Monoclinic Pt2S3Te from first principles

This crystal was built from Pt2S3Se (Pm; itself made from PtS2 by substitution) by replacing Se by Te, then rearranging the S and Te atoms into a pattern of space group C2/m.

Structure relaxed by r2SCAN+D3(BJ) in the program VASP. Relaxed separately: rev-vdW-DF2 (VASP).

Computing times, on virtual CPUs of a shared AMD EPYC server
Method | k-points | One run
r2SCAN+D3(BJ) (VASP) | 6×6×6 | not given
r2SCAN+D3(BJ) (GPAW) | 6×6×6 | 12 min on 8 CPUs
rev-vdW-DF2 (VASP) | 6×6×6 | not given
rMS-RPBEl (VASP) | 6×6×6 | not given
HSE06+D3(BJ) (VASP) | 6×6×6 | not given
One run is the wall time to compute the 12-atom cell from scratch, at fixed geometry with those k-points, plus any analysis of its bands, orbitals and charges, which differs between methods. HSE06+D3(BJ) (VASP) takes its exact exchange from every second k-point along each axis.

The formation energy's elemental references include the S8 molecule. The density of states is a broadened average over interpolated bands, and can be 20% or more from the value at the Fermi level itself.

data_Pt2S3Te
_symmetry_space_group_name_H-M 'C2/m'
_symmetry_Int_Tables_number 12
_cell_length_a 11.163
_cell_length_b 7.261
_cell_length_c 8.17
_cell_angle_alpha 90
_cell_angle_beta 129.71
_cell_angle_gamma 90
loop_
_atom_site_label
_atom_site_fract_x
_atom_site_fract_y
_atom_site_fract_z
S1 0.2324 0 0.6736
Te1 0.3102 0 0.3196
S2 0.4862 0.2539 0.1784
Pt1 0.25 0.25 0.5
Pt2 0 0.5 0
Pt3 0 0 0

Method | Formation energy (eV/atom) | Volume per atom (Å³) | Density of states within 0.4 eV of E_F (states/eV per atom)
r2SCAN+D3(BJ) | −0.449 | 21.23 | 0.14
rev-vdW-DF2 | −0.413 | 21.09 | 0.21

It has no band gap in r2SCAN+D3(BJ), and the states at the Fermi level are mainly Pt d and Te p.